Relaxed structures: Pd3Au3Sn2

Hydrostatic pressure was applied to Pd3Au3Sn2. The atoms and the lattice relaxed at each pressure.

Pd3Au3Sn2 (Pmm2), at 4 GPa, relaxed in r2SCAN (VASP):
{"group": "Pmm2", "cell": {"a": 4.665, "b": 5.885, "c": 4.94}, "sites": [["Au", "1c", 0.5, 0, 0.33], ["Au", "2g", 0, 0.2556, 0.1634], ["Pd", "1b", 0, 0.5, 0.6605], ["Pd", "2h", 0.5, 0.2492, 0.8281], ["Sn", "1a", 0, 0, 0.6858], ["Sn", "1d", 0.5, 0.5, 0.3407]]}

Pd3Au3Sn2 (Pmm2), at 4 GPa, relaxed in PBEsol (VASP):
{"group": "Pmm2", "cell": {"a": 4.625, "b": 5.819, "c": 4.916}, "sites": [["Au", "1c", 0.5, 0, 0.3282], ["Au", "2g", 0, 0.2554, 0.1629], ["Pd", "1b", 0, 0.5, 0.6626], ["Pd", "2h", 0.5, 0.2492, 0.8287], ["Sn", "1a", 0, 0, 0.6834], ["Sn", "1d", 0.5, 0.5, 0.3426]]}

Pd3Au3Sn2 (Pmm2), at 8 GPa, relaxed in r2SCAN (VASP):
{"group": "Pmm2", "cell": {"a": 4.637, "b": 5.83, "c": 4.903}, "sites": [["Au", "1c", 0.5, 0, 0.3303], ["Au", "2g", 0, 0.2551, 0.1638], ["Pd", "1b", 0, 0.5, 0.6611], ["Pd", "2h", 0.5, 0.2496, 0.8283], ["Sn", "1a", 0, 0, 0.6846], ["Sn", "1d", 0.5, 0.5, 0.3397]]}

Pd3Au3Sn2 (Pmm2), at 8 GPa, relaxed in PBEsol (VASP):
{"group": "Pmm2", "cell": {"a": 4.597, "b": 5.771, "c": 4.881}, "sites": [["Au", "1c", 0.5, 0, 0.3288], ["Au", "2g", 0, 0.255, 0.1633], ["Pd", "1b", 0, 0.5, 0.6628], ["Pd", "2h", 0.5, 0.2496, 0.8288], ["Sn", "1a", 0, 0, 0.6827], ["Sn", "1d", 0.5, 0.5, 0.3414]]}

Pd3Au3Sn2 (Pmm2), at 12 GPa, relaxed in r2SCAN (VASP):
{"group": "Pmm2", "cell": {"a": 4.609, "b": 5.785, "c": 4.872}, "sites": [["Au", "1c", 0.5, 0, 0.3306], ["Au", "2g", 0, 0.2548, 0.1642], ["Pd", "1b", 0, 0.5, 0.6616], ["Pd", "2h", 0.5, 0.2499, 0.8283], ["Sn", "1a", 0, 0, 0.6837], ["Sn", "1d", 0.5, 0.5, 0.339]]}

Pd3Au3Sn2 (Pmm2), at 12 GPa, relaxed in PBEsol (VASP):
{"group": "Pmm2", "cell": {"a": 4.572, "b": 5.73, "c": 4.848}, "sites": [["Au", "1c", 0.5, 0, 0.3292], ["Au", "2g", 0, 0.2547, 0.1637], ["Pd", "1b", 0, 0.5, 0.6631], ["Pd", "2h", 0.5, 0.2498, 0.8289], ["Sn", "1a", 0, 0, 0.682], ["Sn", "1d", 0.5, 0.5, 0.3406]]}
